Relaxed structures: Sr2Cu

In Sr2Cu, one Sr atom in 16 (site 1 of 2) was replaced by Ca, Ba or La. All runs used one cell of 24 atoms, in which the atoms and the lattice relaxed.

Sr2Cu (Pnma), relaxed in PBEsol (our DFT code):
{"group": "Pnma", "cell": {"a": 6.588, "b": 4.279, "c": 15.367}, "sites": [["Cu", "4c", 0.0889, 0.75, 0.013], ["Sr", "4c", 0.1425, 0.25, 0.1622], ["Sr", "4c", 0.1512, 0.75, 0.4099]]}

Sr2Cu (Pnma), relaxed in HSE06 (our DFT code):
{"group": "Pnma", "cell": {"a": 6.887, "b": 4.4, "c": 15.728}, "sites": [["Cu", "4c", 0.0872, 0.75, 0.0125], ["Sr", "4c", 0.1479, 0.25, 0.162], ["Sr", "4c", 0.1573, 0.75, 0.4092]]}

Sr2Cu (Pnma), relaxed in HISS (our DFT code):
{"group": "Pnma", "cell": {"a": 6.937, "b": 4.421, "c": 15.755}, "sites": [["Cu", "4c", 0.0857, 0.75, 0.0122], ["Sr", "4c", 0.1494, 0.25, 0.162], ["Sr", "4c", 0.1587, 0.75, 0.4091]]}

Sr2Cu (Pnma), relaxed in rev-vdW-DF2 (CP2K):
{"group": "Pnma", "cell": {"a": 6.648, "b": 4.354, "c": 15.533}, "sites": [["Cu", "4c", 0.0944, 0.75, 0.0137], ["Sr", "4c", 0.1417, 0.25, 0.1626], ["Sr", "4c", 0.1496, 0.75, 0.4095]]}

Ca substituting for Sr (site 1 of 2) in Sr2Cu (Pnma), 1 in 16, relaxed in r2SCAN (our DFT code):
24
Lattice="-6.8631 4.3116 0.0065 6.8631 4.3116 -0.0065 0.0153 -4.3116 -15.5235" pbc="T T T"
Cu -0.559 -3.234 -15.355
Cu -0.551 1.078 -15.368
Sr -4.52 1.078 -14.15
Sr 2.343 1.078 -14.136
Sr -1.018 -1.075 -13.027
Sr -1.018 3.231 -13.027
Sr 2.416 -1.08 -10.244
Sr 2.416 3.236 -10.244
Sr -1.1 1.078 -9.123
Sr -1.092 5.39 -9.145
Cu -3.983 1.078 -7.886
Cu 2.896 1.078 -7.916
Cu -2.854 3.222 -7.524
Cu 4.009 3.245 -7.53
Sr -5.753 3.237 -6.315
Sr 1.11 3.23 -6.322
Ca -2.423 1.078 -5.336
Sr -2.384 5.39 -5.234
Sr 0.992 1.078 -2.536
Sr 1.076 5.39 -2.52
Sr -2.322 3.23 -1.461
Sr 4.541 3.237 -1.468
Cu 0.549 3.234 -0.205
Cu 0.549 7.545 -0.205

Ca substituting for Sr (site 1 of 2) in Sr2Cu (Pnma), 1 in 16, relaxed in PBEsol (our DFT code):
24
Lattice="-6.5423 4.2739 0.004 6.5423 4.2739 -0.004 0.0094 -4.2739 -15.2693" pbc="T T T"
Cu -0.594 -3.205 -15.082
Cu -0.588 1.068 -15.094
Sr -4.236 1.068 -13.917
Sr 2.306 1.068 -13.909
Sr -0.915 -1.066 -12.794
Sr -0.915 3.203 -12.794
Sr 2.358 -1.069 -10.094
Sr 2.358 3.206 -10.094
Sr -0.973 1.068 -8.977
Sr -0.965 5.342 -8.989
Cu -3.857 1.068 -7.785
Cu 2.702 1.068 -7.808
Cu -2.669 3.193 -7.383
Cu 3.873 3.218 -7.387
Sr 0.979 -1.063 -6.217
Sr 0.979 3.2 -6.217
Ca -2.364 1.068 -5.232
Sr -2.333 5.342 -5.129
Sr 0.887 1.068 -2.515
Sr 0.963 5.342 -2.501
Sr -2.294 3.202 -1.431
Sr 4.249 3.208 -1.435
Cu 0.58 3.205 -0.223
Cu 0.58 7.48 -0.223

Ca substituting for Sr (site 1 of 2) in Sr2Cu (Pnma), 1 in 16, relaxed in HSE06 (our DFT code):
24
Lattice="-6.8249 4.4011 0.0048 6.8249 4.4011 -0.0048 0.0114 -4.4011 -15.6229" pbc="T T T"
Cu -0.601 1.1 -15.452
Cu -0.608 -3.301 -15.439
Sr -4.456 1.1 -14.23
Sr 2.37 1.1 -14.219
Sr -0.988 -1.097 -13.091
Sr -0.988 3.298 -13.091
Sr 2.426 -1.103 -10.329
Sr 2.426 3.304 -10.329
Sr -1.053 1.1 -9.192
Sr -1.045 5.501 -9.211
Cu -4.013 1.1 -7.955
Cu 2.829 1.1 -7.982
Cu -2.794 3.287 -7.559
Cu 4.031 3.314 -7.564
Sr 1.061 -1.096 -6.35
Sr 1.061 3.297 -6.35
Ca -2.429 1.1 -5.34
Sr -2.399 5.501 -5.251
Sr 0.961 1.1 -2.572
Sr 1.04 5.501 -2.558
Sr -2.353 3.297 -1.48
Sr 4.472 3.304 -1.485
Cu 0.594 3.301 -0.222
Cu 0.594 7.702 -0.222

Ca substituting for Sr (site 1 of 2) in Sr2Cu (Pnma), 1 in 16, relaxed in HISS (our DFT code):
24
Lattice="-6.8826 4.4183 0.0052 6.8826 4.4183 -0.0052 0.0124 -4.4183 -15.6537" pbc="T T T"
Cu -0.601 -3.314 -15.473
Cu -0.594 1.105 -15.487
Sr -4.507 1.105 -14.257
Sr 2.377 1.105 -14.245
Sr -1.009 -1.102 -13.12
Sr -1.009 3.311 -13.12
Sr 2.434 -1.108 -10.348
Sr 2.434 3.318 -10.348
Sr -1.076 1.105 -9.211
Sr -1.067 5.523 -9.232
Cu -4.035 1.105 -7.965
Cu 2.864 1.105 -7.995
Cu -2.828 3.301 -7.579
Cu 4.054 3.327 -7.584
Sr 1.085 -1.101 -6.363
Sr 1.085 3.31 -6.363
Ca -2.436 1.105 -5.347
Sr -2.407 5.523 -5.265
Sr 0.983 1.105 -2.574
Sr 1.061 5.523 -2.56
Sr -2.36 3.31 -1.484
Sr 4.523 3.318 -1.49
Cu 0.588 3.314 -0.217
Cu 0.588 7.732 -0.217

Ba substituting for Sr (site 1 of 2) in Sr2Cu (Pnma), 1 in 16, relaxed in r2SCAN (our DFT code):
24
Lattice="-6.9653 4.325 -0.003 6.9653 4.325 0.003 -0.007 -4.325 -15.6807" pbc="T T T"
Cu -0.547 -3.244 -15.491
Cu -0.553 1.081 -15.477
Sr 2.324 1.081 -14.257
Sr -4.642 1.081 -14.24
Sr -1.068 -1.084 -13.155
Sr -1.068 3.246 -13.155
Sr 2.41 -1.075 -10.373
Sr 2.41 3.238 -10.373
Sr -1.154 1.081 -9.294
Sr 5.812 1.081 -9.258
Cu -4.049 1.081 -8.068
Cu 2.918 1.081 -8.039
Cu 4.024 3.236 -7.697
Cu -2.941 3.252 -7.7
Sr -5.819 3.241 -6.46
Sr 1.147 3.246 -6.457
Ba -2.392 1.081 -5.298
Sr -2.43 5.406 -5.339
Sr 1.099 1.081 -2.488
Sr 1.024 5.406 -2.504
Sr -2.336 3.249 -1.364
Sr 4.63 3.238 -1.361
Cu 0.559 3.244 -0.16
Cu 0.559 7.569 -0.16

Ba substituting for Sr (site 1 of 2) in Sr2Cu (Pnma), 1 in 16, relaxed in PBEsol (our DFT code):
24
Lattice="-6.6128 4.287 -0.0002 6.6128 4.287 0.0002 -0.0005 -4.287 -15.4199" pbc="T T T"
Cu -0.578 -3.215 -15.21
Cu -0.577 1.072 -15.2
Sr -4.317 1.072 -14.009
Sr 2.301 1.072 -14.023
Sr -0.947 -1.073 -12.917
Sr -0.947 3.216 -12.917
Sr 2.359 -1.069 -10.223
Sr 2.359 3.212 -10.223
Sr -1.004 1.072 -9.127
Sr -1.007 5.359 -9.107
Cu -3.901 1.072 -7.949
Cu 2.712 1.072 -7.929
Cu -2.728 3.224 -7.541
Cu 3.885 3.207 -7.541
Sr 1.006 -1.074 -6.349
Sr 1.006 3.218 -6.349
Ba -2.342 1.072 -5.184
Sr -2.366 5.359 -5.226
Sr 0.972 1.072 -2.471
Sr 0.92 5.359 -2.482
Sr -2.302 3.222 -1.349
Sr 4.311 3.208 -1.349
Cu 0.59 3.215 -0.182
Cu 0.59 7.503 -0.182

Ba substituting for Sr (site 1 of 2) in Sr2Cu (Pnma), 1 in 16, relaxed in HSE06 (our DFT code):
24
Lattice="-6.9174 4.4095 -0.0026 6.9174 4.4095 0.0026 -0.0059 -4.4095 -15.8068" pbc="T T T"
Cu -0.592 -3.307 -15.597
Cu -0.595 1.102 -15.584
Sr 2.357 1.102 -14.359
Sr -4.561 1.102 -14.345
Sr -1.031 -1.104 -13.239
Sr -1.031 3.309 -13.239
Sr 2.424 -1.097 -10.48
Sr 2.424 3.302 -10.48
Sr -1.097 1.102 -9.377
Sr 5.816 1.102 -9.35
Cu -4.066 1.102 -8.147
Cu 2.846 1.102 -8.123
Cu -2.869 3.318 -7.746
Cu 4.048 3.297 -7.744
Sr 1.09 -1.105 -6.504
Sr 1.09 3.31 -6.504
Sr -2.442 5.512 -5.36
Ba -2.417 1.102 -5.32
Sr 1.06 1.102 -2.527
Sr 0.99 5.512 -2.541
Sr -2.366 3.312 -1.382
Sr 4.551 3.302 -1.38
Cu 0.608 3.307 -0.175
Cu 0.608 7.717 -0.175

Ba substituting for Sr (site 1 of 2) in Sr2Cu (Pnma), 1 in 16, relaxed in HISS (our DFT code):
24
Lattice="-6.9751 4.4261 -0.0031 6.9751 4.4261 0.0031 -0.0072 -4.4261 -15.8356" pbc="T T T"
Cu -0.586 -3.32 -15.631
Cu -0.592 1.107 -15.618
Sr -4.612 1.107 -14.37
Sr 2.362 1.107 -14.384
Sr -1.052 -1.109 -13.265
Sr -1.052 3.322 -13.265
Sr 2.432 -1.101 -10.497
Sr 2.432 3.314 -10.497
Sr -1.118 1.107 -9.396
Sr 5.851 1.107 -9.367
Cu -4.09 1.107 -8.159
Cu 2.88 1.107 -8.132
Cu -2.905 3.33 -7.767
Cu 4.07 3.309 -7.764
Sr 1.111 -1.108 -6.512
Sr 1.111 3.321 -6.512
Sr -2.45 5.533 -5.371
Ba -2.425 1.107 -5.33
Sr 1.081 1.107 -2.531
Sr 1.01 5.533 -2.545
Sr -2.373 3.324 -1.387
Sr 4.602 3.315 -1.384
Cu 0.601 3.319 -0.171
Cu 0.601 7.746 -0.171

Ba substituting for Sr (site 1 of 2) in Sr2Cu (Pnma), 1 in 16, relaxed in rev-vdW-DF2 (CP2K):
24
Lattice="-6.6748 4.3622 -0.0043 6.6748 4.3622 0.0043 -0.0096 -4.3622 -15.6004" pbc="T T T"
Cu -0.629 -3.272 -15.379
Cu -0.625 1.091 -15.376
Sr -4.36 1.091 -14.163
Sr 2.322 1.091 -14.178
Sr -0.958 -1.091 -13.062
Sr -0.958 3.272 -13.062
Sr 2.376 -1.086 -10.346
Sr 2.376 3.267 -10.346
Sr -1.008 1.091 -9.237
Sr -1.008 5.453 -9.22
Cu -3.982 1.091 -8.055
Cu 2.693 1.091 -8.023
Cu -2.727 3.282 -7.638
Cu 3.948 3.262 -7.633
Sr 1.007 -1.095 -6.407
Sr 1.007 3.276 -6.407
Sr -2.393 5.453 -5.284
Ba -2.363 1.091 -5.222
Sr 0.986 1.091 -2.503
Sr 0.924 5.453 -2.519
Sr -2.334 3.278 -1.37
Sr 4.341 3.265 -1.365
Cu 0.626 3.27 -0.205
Cu 0.626 7.635 -0.205

La substituting for Sr (site 1 of 2) in Sr2Cu (Pnma), 1 in 16, relaxed in r2SCAN (our DFT code):
24
Lattice="-6.9055 4.3154 0.0276 6.9055 4.3154 -0.0276 0.0654 -4.3154 -15.4291" pbc="T T T"
Cu -0.493 -3.237 -15.258
Cu -0.489 1.079 -15.274
Sr -4.499 1.079 -14.037
Sr 2.401 1.079 -14.048
Sr -0.976 -1.076 -12.945
Sr -0.976 3.234 -12.945
Sr 2.462 -1.071 -10.175
Sr 2.462 3.228 -10.175
Sr -1.087 1.079 -9.095
Sr -1.053 5.394 -9.066
Cu 2.968 1.079 -7.869
Cu -4.054 1.079 -7.828
Cu 4.073 3.253 -7.468
Cu -2.832 3.22 -7.441
Sr 1.117 -1.047 -6.266
Sr 1.117 3.205 -6.266
La -2.449 1.079 -5.415
Sr -2.366 5.394 -5.176
Sr 0.993 1.079 -2.534
Sr 1.101 5.394 -2.52
Sr -2.323 3.225 -1.459
Sr 4.582 3.248 -1.487
Cu 0.554 3.237 -0.2
Cu 0.554 7.551 -0.2

La substituting for Sr (site 1 of 2) in Sr2Cu (Pnma), 1 in 16, relaxed in PBEsol (our DFT code):
24
Lattice="-6.5745 4.2752 0.0194 6.5745 4.2752 -0.0194 0.0448 -4.2752 -15.1848" pbc="T T T"
Cu -0.553 -3.206 -14.997
Cu -0.541 1.069 -15.014
Sr -4.228 1.069 -13.828
Sr 2.35 1.069 -13.839
Sr -0.89 -1.063 -12.722
Sr -0.89 3.201 -12.722
Sr 2.394 -1.064 -10.04
Sr 2.394 3.202 -10.04
Sr -0.961 1.069 -8.931
Sr -0.941 5.344 -8.929
Cu 2.756 1.069 -7.769
Cu -3.912 1.069 -7.729
Cu -2.659 3.189 -7.304
Cu 3.915 3.224 -7.323
Sr 0.989 -1.042 -6.156
Sr 0.989 3.18 -6.156
La -2.38 1.069 -5.274
Sr -2.318 5.344 -5.077
Sr 0.884 1.069 -2.516
Sr 0.991 5.344 -2.508
Sr 4.282 3.213 -1.461
Sr -2.293 3.2 -1.441
Cu 0.579 3.205 -0.221
Cu 0.579 7.483 -0.221

La substituting for Sr (site 1 of 2) in Sr2Cu (Pnma), 1 in 16, relaxed in HSE06 (our DFT code):
24
Lattice="-6.8651 4.3996 0.0242 6.8651 4.3996 -0.0242 0.0571 -4.3996 -15.5284" pbc="T T T"
Cu -0.539 1.1 -15.362
Cu -0.549 -3.3 -15.343
Sr -4.437 1.1 -14.126
Sr 2.428 1.1 -14.133
Sr -0.947 -1.093 -13.008
Sr -0.947 3.293 -13.008
Sr 2.47 -1.1 -10.264
Sr 2.47 3.299 -10.264
Sr -1.032 1.1 -9.139
Sr -1.022 5.499 -9.14
Cu -4.066 1.1 -7.887
Cu 2.879 1.1 -7.944
Cu -2.782 3.282 -7.476
Cu 4.083 3.317 -7.5
Sr 1.068 -1.074 -6.285
Sr 1.068 3.274 -6.285
La -2.455 1.1 -5.408
Sr -2.387 5.499 -5.198
Sr 0.95 1.1 -2.575
Sr 1.075 5.499 -2.563
Sr -2.354 3.286 -1.485
Sr 4.511 3.314 -1.509
Cu 0.6 3.3 -0.219
Cu 0.6 7.699 -0.219

La substituting for Sr (site 1 of 2) in Sr2Cu (Pnma), 1 in 16, relaxed in HISS (our DFT code):
24
Lattice="-6.9182 4.4154 0.0239 6.9182 4.4154 -0.0239 0.0566 -4.4154 -15.5608" pbc="T T T"
Cu -0.543 -3.312 -15.379
Cu -0.535 1.104 -15.399
Sr -4.483 1.104 -14.155
Sr 2.434 1.104 -14.16
Sr -0.965 -1.097 -13.037
Sr -0.965 3.305 -13.037
Sr 2.477 -1.104 -10.283
Sr 2.477 3.312 -10.283
Sr -1.051 1.104 -9.158
Sr -1.042 5.519 -9.159
Cu 2.906 1.104 -7.956
Cu -4.087 1.104 -7.902
Cu -2.815 3.295 -7.499
Cu 4.103 3.328 -7.523
Sr 1.086 -1.079 -6.296
Sr 1.086 3.286 -6.296
La -2.462 1.104 -5.414
Sr -2.395 5.519 -5.212
Sr 0.969 1.104 -2.579
Sr 1.093 5.519 -2.566
Sr -2.36 3.296 -1.491
Sr 4.558 3.328 -1.515
Cu 0.594 3.311 -0.214
Cu 0.594 7.727 -0.214
